Relaxed structures: NbWS4

Biaxial strain was applied to a sheet of NbWS4 in its plane. Positive strain is tensile. Only the atoms relaxed in the strained cells.

A sheet of NbWS4, relaxed in PBE (Quantum ESPRESSO):
6
Lattice="5.6829 0 0 0 3.2742 0 0 0 16.1517" pbc="T T F"
S 3.758 0 6.537
S 0.976 1.637 6.503
Nb 0.028 0 8.075
W 2.817 1.637 8.075
S 3.758 0 9.612
S 0.976 1.637 9.646

A sheet of NbWS4, +1% biaxial strain in its plane, relaxed in PBE (Quantum ESPRESSO):
6
Lattice="5.7398 0 0 0 3.307 0 0 0 16.1517" pbc="T T F"
S 3.793 0 6.548
S 0.988 1.654 6.515
Nb 0.029 0 8.075
W 2.846 1.654 8.075
S 3.793 0 9.601
S 0.988 1.654 9.635

A sheet of NbWS4, +2% biaxial strain in its plane, relaxed in PBE (Quantum ESPRESSO):
6
Lattice="5.7966 0 0 0 3.3398 0 0 0 16.1517" pbc="T T F"
S 1 1.67 6.527
S 3.828 0 6.558
Nb 0.03 0 8.075
W 2.875 1.67 8.075
S 3.828 0 9.591
S 1 1.67 9.623

A sheet of NbWS4, +4% biaxial strain in its plane, relaxed in PBE (Quantum ESPRESSO):
6
Lattice="5.9103 0 0 0 3.4053 0 0 0 16.1517" pbc="T T F"
S 1.024 1.703 6.549
S 3.897 0 6.578
Nb 0.03 0 8.075
W 2.932 1.703 8.075
S 3.897 0 9.571
S 1.024 1.703 9.6
